Relaxed structures: CuGaS2

The amount of Hg in CuGaS2 was varied, by putting it in place of one Ga atom in cells of 40 and 16 atoms. In each cell the atoms and the lattice relaxed.

Hg substituting for Ga in CuGaS2 (I-42d), 10% Hg, relaxed in PBEsol:
{"group": "I-4", "cell": {"a": 11.855, "c": 10.535}, "sites": [["Cu", "2a", 0, 0, 0], ["Cu", "2d", 0, 0.5, 0.75], ["Cu", "8g", 0.0967, 0.3023, 0.5001], ["Cu", "8g", 0.1021, 0.7973, 0.2427], ["Ga", "2c", 0, 0.5, 0.25], ["Ga", "8g", 0.0966, 0.7976, 0.7524], ["Ga", "8g", 0.1027, 0.2997, 0.0008], ["Hg", "2b", 0, 0, 0.5], ["S", "8g", 0.0484, 0.6461, 0.8787], ["S", "8g", 0.0493, 0.149, 0.1244], ["S", "8g", 0.0501, 0.653, 0.3723], ["S", "8g", 0.0579, 0.1621, 0.6366], ["S", "8g", 0.2446, 0.2483, 0.3777]]}

Hg substituting for Ga in CuGaS2 (I-42d), 25% Hg, relaxed in PBEsol:
16
Lattice="-2.6594 2.6558 5.3474 2.6594 -2.6558 5.3474 5.3152 5.3081 0" pbc="T T T"
Ga 2.658 2.654 0.019
S 1.312 1.313 1.348
S 4.003 3.995 1.348
Cu 5.275 2.628 2.677
Cu 0.04 2.68 2.677
S -1.409 1.456 3.89
S 6.725 3.852 3.89
S 3.971 1.353 4.048
S 1.344 3.955 4.048
Hg 0 0 5.341
Cu 2.658 2.654 5.337
S 1.477 1.411 6.757
S 3.838 3.897 6.757
Ga 0.04 2.626 8.02
Ga 5.276 2.682 8.02
Cu 0 0 10.686
